Computed properties of KScAu2Al2 (Cm)

KScAu2Al2 was derived from KEuAu2Al2 (Cm; itself made from SrZn2 by substitution) by replacing Eu by Sc.

The DFT code relaxed the cell in PBE, with the DFT code's soft PAW datasets, plane waves to 420 eV, Gaussian smearing of 0.1 eV. A copy was also relaxed with the machine-learned potential PET-OMat-S.

Computing times, on virtual CPUs of a shared Intel Xeon (Granite Rapids) server
Method | k-points | One run
PBE | 9×9×7 | 2.1 min on 1 CPU
PET-OMat-S | n/a | under 1 s on 1 CPU
One run is the wall time to compute the 6-atom cell from scratch, at fixed geometry with those k-points, plus any analysis of its bands, orbitals and charges, which differs between methods.

A machine-learned potential finds that this structure, once disturbed, distorts and gains at least 21 meV per atom. The density of states is a broadened average over interpolated bands, and can be 20% or more from the value at the Fermi level itself.

The crystal is monoclinic (Cm). Its primitive cell in extended XYZ format, in Å:
6
Lattice="5.2829 -2.3136 -0.1175 5.2829 2.3136 -0.1175 -5.3451 0 5.6368" pbc="T T T"
Al -1.332 0 2.263
Al 4.788 0 1.074
K 3.498 0 4.456
Sc 1.491 0 1.272
Au 6.798 0 2.81
Au 0.419 0 4.331

Method | Formation energy (eV/atom) | Volume per atom (Å³) | Bulk modulus (GPa) | Density of states at E_F (states/eV per atom)
PBE | −0.254 | 22.48 | n/a | 0.61
PET-OMat-S | −0.262 | 22.27 | 45 | n/a

It has no band gap in PBE. r2SCAN in a DFT program has no result, as it didn't converge within the allowed steps.

At 0 K, PET-OMat-S finds a vibration that is very soft or unstable.